NaScS2 (P-3m1)

This crystal was built from NaInS2 (P-3m1) by replacing In by Sc.

The geometry is from r2SCAN (VASP, 450 eV cutoff) under symmetry constraints. Single-point runs followed with G0W0@HSE06 (VASP).

Computing times, on virtual CPUs of a shared Intel Xeon server
Method | k-points | One run
r2SCAN (VASP) | 9×9×4 | not given
SCAN (GPAW) | 9×9×4 | 2.1 min on 2 CPUs
TASK (GPAW) | 9×9×4 | 90 s on 2 CPUs
HSE12 (VASP) | 5×5×2 | not given
HSE06 (VASP) | 6×6×3 | not given
G0W0@HSE06 (VASP) | 5×5×2 | not given
evGW0@r2SCAN (VASP) | 5×5×2 | not given
RPA@r2SCAN (VASP) | n/a | not given
One run is the wall time to compute the 4-atom cell from scratch, at fixed geometry with those k-points, plus any analysis of its bands, orbitals and charges, which differs between methods. Semilocal runs correct the energies, forces and stresses of HSE06 (VASP) for a coarse k-mesh, and a single run's time leaves them out. The RPA's time for a cell covers about twenty starts of its program, on the primitive cell and several k-meshes, which count as one run.

The G0W0@HSE06 gap is rough, as its basis and k-mesh aren't fully converged. The formation energy's elemental references include the S8 molecule. A mobility here is the drift mobility that phonons alone allow, with no impurities, defects or alloy disorder; a Hall mobility can be 0.6 to 2 times that. It is from the Boltzmann equation at the r2SCAN geometry, with bands fitted to a separate HSE06 run and spin–orbit coupling added. The phonons and couplings are PBEsol's, as the program for them takes no meta-GGA. The phonons are adjusted to match the speeds of sound and zone-centre vibrations of r2SCAN (VASP), and PBEsol's permittivity is lowered by a rule tuned to measured ones. In tests with r2SCAN the mobility was 0.7 to 1.2 times the highest measured one for the purest crystals (Si, Ge, GaAs and InP). Across 33 crystals this ratio was typically 1.3, as it was with PBEsol, and between 0.8 and 5 in four cases out of five. A change of under about 10% can be numerical.

{"space_group": "P-3m1 (No. 164)", "abc_angstrom": [3.73, 3.73, 6.753], "angles": [90, 90, 120], "sites": [["Na", "1a", 0, 0, 0], ["S", "2d", 0.3333, 0.6667, 0.2842], ["Sc", "1b", 0, 0, 0.5]]}

Method | Band gap (eV) | Formation energy (eV/atom) | Volume per atom (Å³) | Hole mobility at 300 K (mean over directions), in cm²/(V s)
r2SCAN | 2.05 | −1.999 | 20.34 | 31.6
G0W0@HSE06 | 3.69 | n/a | n/a | n/a

In r2SCAN the gap is indirect; the valence edge is mainly S p; the conduction edge is mainly Sc d. The self-consistent evGW0@r2SCAN in the program VASP gives a band gap of 3.82 eV.

A sample of this composition has been made, with a cell that fits R-3m (quoted by Havlák et al., 2015).

At 0 K, r2SCAN finds no imaginary vibration at the zone centre. The RPA's numerical error is about 5 meV per atom in a crystal with a clear gap and 15 in one without, or at times three times that, so it doesn't resolve smaller differences. In RPA@r2SCAN (VASP), at the r2SCAN geometry, this crystal's formation energy from the elements is −2.070 eV/atom.